Relaxed structures: HfNi2

In HfNi2, one Ni atom in 16 was replaced by Pd, Ir or Au. All runs used one cell of 24 atoms, in which the atoms and the lattice relaxed.

Ir substituting for Ni in HfNi2 (Fd-3m), 1 in 16, relaxed in PBE (VASP):
{"group": "R-3m", "cell": {"a": 9.784, "c": 12.166}, "sites": [["Hf", "6c", 0, 0, 0.1237], ["Hf", "18h", 0.0007, 0.5004, 0.8763], ["Ir", "3b", 0, 0, 0.5], ["Ni", "9d", 0, 0.5, 0.5], ["Ni", "18f", 0, 0.25, 0], ["Ni", "18h", 0.0836, 0.1671, 0.6722]]}

Au substituting for Ni in HfNi2 (Fd-3m), 1 in 16, relaxed in PBE (VASP):
{"group": "R-3m", "cell": {"a": 9.842, "c": 12.15}, "sites": [["Au", "3b", 0, 0, 0.5], ["Hf", "6c", 0, 0, 0.1216], ["Hf", "18h", 0.0075, 0.5037, 0.8762], ["Ni", "9d", 0, 0.5, 0.5], ["Ni", "18f", 0, 0.2504, 0], ["Ni", "18h", 0.0839, 0.1677, 0.674]]}
